Computed properties of IrRhCo4Cu2 (P21/m)

IrRhCo4Cu2 was built from IrCo2Cu (C2/m; itself made from Co by substitution) by making a 2 + 2 superlattice of Ir and Rh (100) planes ({0001} on the underlying hexagonal axes).

Method
PBEsol: plane-wave DFT, gave the structure
PET-OMat-S: machine-learned potential, relaxed for itself

Computing times, on virtual CPUs of a shared Intel Xeon (Granite Rapids) server
Method | k-points | One run
PBEsol | 13×8×2 | 3.3 min on 12 CPUs
PET-OMat-S | n/a | under 1 s on 1 CPU
One run is the wall time to compute the 16-atom cell from scratch, at fixed geometry with those k-points, plus any analysis of its bands, orbitals and charges, which differs between methods.

The density of states is a broadened average over interpolated bands, and can be 20% or more from the value at the Fermi level itself. The spins were started parallel, and another order may lie lower.

Properties
Formation energy (eV/atom): PBEsol gives 0.148, PET-OMat-S gives 0.126
Spin moment per atom (μB): PBEsol gives 0.97
Volume per atom (Å³): PBEsol gives 11.70, PET-OMat-S gives 12.17
Bulk modulus (GPa): PET-OMat-S gives 166
Density of states within 0.4 eV of E_F (states/eV per atom): PBEsol gives 1.25

It has no band gap in PBEsol, and the states at the Fermi level are mainly Co d.

Stability
At 0 K, PET-OMat-S finds no imaginary vibration at the zone centre. In PBEsol it is unstable against its elements.

Structure
The crystal is monoclinic (P21/m). Its primitive cell in POSCAR format:
IrRhCo4Cu2
1.0
2.5856 0 0
0 4.3478 -0.0017
0 -1.1634 16.6567
Co Cu Rh Ir
8 4 2 2
Direct
0.5 0.8765 0.125
0.5 0.3744 0.6261
0 0.1247 0.3752
0 0.626 0.8759
0 0.3735 0.125
0 0.8756 0.6239
0.5 0.624 0.3741
0.5 0.1253 0.8748
0 0.0001 0.9999
0 0.5001 0.5001
0.5 0.2499 0.2501
0.5 0.7499 0.7499
0.5 0.5 0.0003
0 0.75 0.2497
0.5 0.0002 0.4997
0 0.2498 0.7503